Relaxed structures: Ag3Cu3Al2

Biaxial strain was applied to Ag3Cu3Al2 in the (0001) plane. Positive strain is tensile. Indices refer to the conventional cell of the ordered crystal (R-3m). The atoms and the rest of the lattice relaxed, so that the only stress is the imposed one.

Ag3Cu3Al2 (R-3m), -1.2% biaxial strain in the (0001) plane, relaxed in PBEsol (VASP):
{"group": "R-3m", "cell": {"a": 4.252, "c": 21.39}, "sites": [["Ag", "3b", 0, 0, 0.5], ["Ag", "6c", 0, 0, 0.3723], ["Al", "6c", 0, 0, 0.2426], ["Cu", "3a", 0, 0, 0], ["Cu", "6c", 0, 0, 0.119]]}

Ag3Cu3Al2 (R-3m), -2.4% biaxial strain in the (0001) plane, relaxed in PBEsol (VASP):
{"group": "R-3m", "cell": {"a": 4.2, "c": 21.612}, "sites": [["Ag", "3b", 0, 0, 0.5], ["Ag", "6c", 0, 0, 0.373], ["Al", "6c", 0, 0, 0.2426], ["Cu", "3a", 0, 0, 0], ["Cu", "6c", 0, 0, 0.1186]]}

Ag3Cu3Al2 (R-3m), -3.6% biaxial strain in the (0001) plane, relaxed in PBEsol (VASP):
{"group": "R-3m", "cell": {"a": 4.148, "c": 21.869}, "sites": [["Ag", "3b", 0, 0, 0.5], ["Ag", "6c", 0, 0, 0.3738], ["Al", "6c", 0, 0, 0.2424], ["Cu", "3a", 0, 0, 0], ["Cu", "6c", 0, 0, 0.1181]]}

Ag3Cu3Al2 (R-3m), -3.6% biaxial strain in the (0001) plane, other dimensions held, relaxed in PBEsol (VASP):
{"group": "R-3m", "cell": {"a": 4.148, "c": 21.187}, "sites": [["Ag", "3b", 0, 0, 0.5], ["Ag", "6c", 0, 0, 0.3728], ["Al", "6c", 0, 0, 0.2427], ["Cu", "3a", 0, 0, 0], ["Cu", "6c", 0, 0, 0.119]]}
